Relaxed structures: LiCu3

In LiCu3, every Cu atom was replaced by Mg, Zn, Ag or Au. Each began in the structure of LiCu3, and the atoms and the lattice relaxed within its symmetry.

LiCu3 (I4/mmm), relaxed in PBE (GPAW):
{"group": "I4/mmm", "cell": {"a": 3.649, "c": 7.346}, "sites": [["Cu", "2b", 0, 0, 0.5], ["Cu", "4d", 0, 0.5, 0.25], ["Li", "2a", 0, 0, 0]]}

LiMg3 (Fm-3m), relaxed in PBE (GPAW):
{"group": "Fm-3m", "cell": {"a": 7.016}, "sites": [["Li", "4a", 0, 0, 0], ["Mg", "4b", 0, 0, 0.5], ["Mg", "8c", 0.25, 0.25, 0.25]]}

LiZn3 (Fm-3m), relaxed in PBE (GPAW):
{"group": "Fm-3m", "cell": {"a": 6.122}, "sites": [["Li", "4a", 0, 0, 0], ["Zn", "4b", 0, 0, 0.5], ["Zn", "8c", 0.25, 0.25, 0.25]]}

LiAg3 (I4/mmm), relaxed in PBE (GPAW):
{"group": "I4/mmm", "cell": {"a": 4.078, "c": 8.227}, "sites": [["Ag", "2b", 0, 0, 0.5], ["Ag", "4d", 0, 0.5, 0.25], ["Li", "2a", 0, 0, 0]]}

LiAu3 (I4/mmm), relaxed in PBE (GPAW):
{"group": "I4/mmm", "cell": {"a": 4.027, "c": 8.43}, "sites": [["Au", "2b", 0, 0, 0.5], ["Au", "4d", 0, 0.5, 0.25], ["Li", "2a", 0, 0, 0]]}

LiZn3 (I4/mmm), held on the lattice of LiCu3, relaxed in PBE (GPAW):
{"group": "I4/mmm", "cell": {"a": 3.649, "c": 7.346}, "sites": [["Li", "2a", 0, 0, 0], ["Zn", "2b", 0, 0, 0.5], ["Zn", "4d", 0, 0.5, 0.25]]}
